Relaxed structures: Zn4Al

In Zn4Al, a fraction x of the Al atoms was replaced by Ga. Every composition used one cell of 10 atoms with 2 of these sites, and the atoms and the lattice relaxed.

Zn4Al (C2/m), relaxed in PBEsol:
{"group": "C2/m", "cell": {"a": 4.8, "b": 2.727, "c": 11.252, "beta": 97.63}, "sites": [["Al", "2a", 0, 0, 0], ["Zn", "4i", 0.1002, 0.5, 0.7953], ["Zn", "4i", 0.2005, 0, 0.5985]]}

Zn4Al (C2/m), relaxed in r2SCAN:
{"group": "C2/m", "cell": {"a": 4.823, "b": 2.732, "c": 11.252, "beta": 97.47}, "sites": [["Al", "2a", 0, 0, 0], ["Zn", "4i", 0.102, 0.5, 0.7965], ["Zn", "4i", 0.2015, 0, 0.5989]]}

Zn4Al (C2/m), relaxed in HSE06:
{"group": "C2/m", "cell": {"a": 4.905, "b": 2.851, "c": 11.2, "beta": 98.27}, "sites": [["Al", "2a", 0, 0, 0], ["Zn", "4i", 0.0991, 0.5, 0.7974], ["Zn", "4i", 0.1997, 0, 0.5992]]}

Zn8AlGa (C2/m), relaxed in r2SCAN:
{"group": "C2/m", "cell": {"a": 23.282, "b": 2.762, "c": 4.612, "beta": 92.29}, "sites": [["Al", "2d", 0, 0.5, 0.5], ["Ga", "2a", 0, 0, 0], ["Zn", "4i", 0.1027, 0, 0.697], ["Zn", "4i", 0.1047, 0.5, 0.2009], ["Zn", "4i", 0.201, 0.5, 0.8981], ["Zn", "4i", 0.2018, 0, 0.3993]]}

Zn8AlGa (C2/m), relaxed in HSE06 (doubtful: it relaxed to a cell whose proportions differ from the given one's by over 8%):
{"group": "C2/m", "cell": {"a": 22.189, "b": 2.876, "c": 4.911, "beta": 93.97}, "sites": [["Al", "2d", 0, 0.5, 0.5], ["Ga", "2a", 0, 0, 0], ["Zn", "4i", 0.1015, 0, 0.6968], ["Zn", "4i", 0.1025, 0.5, 0.2021], ["Zn", "4i", 0.2002, 0.5, 0.8991], ["Zn", "4i", 0.201, 0, 0.3993]]}

Zn4Ga (C2/m), relaxed in PBEsol:
{"group": "C2/m", "cell": {"a": 4.838, "b": 2.906, "c": 10.721, "beta": 99.45}, "sites": [["Ga", "2a", 0, 0, 0], ["Zn", "4i", 0.0984, 0.5, 0.7943], ["Zn", "4i", 0.1989, 0, 0.5983]]}

Zn4Ga (C2/m), relaxed in r2SCAN:
{"group": "C2/m", "cell": {"a": 4.856, "b": 2.951, "c": 10.678, "beta": 99.96}, "sites": [["Ga", "2a", 0, 0, 0], ["Zn", "4i", 0.099, 0.5, 0.7949], ["Zn", "4i", 0.1988, 0, 0.5986]]}

Zn4Ga (C2/m), relaxed in HSE06:
{"group": "C2/m", "cell": {"a": 4.946, "b": 2.914, "c": 11.109, "beta": 99.1}, "sites": [["Ga", "2a", 0, 0, 0], ["Zn", "4i", 0.0989, 0.5, 0.7955], ["Zn", "4i", 0.1992, 0, 0.5988]]}
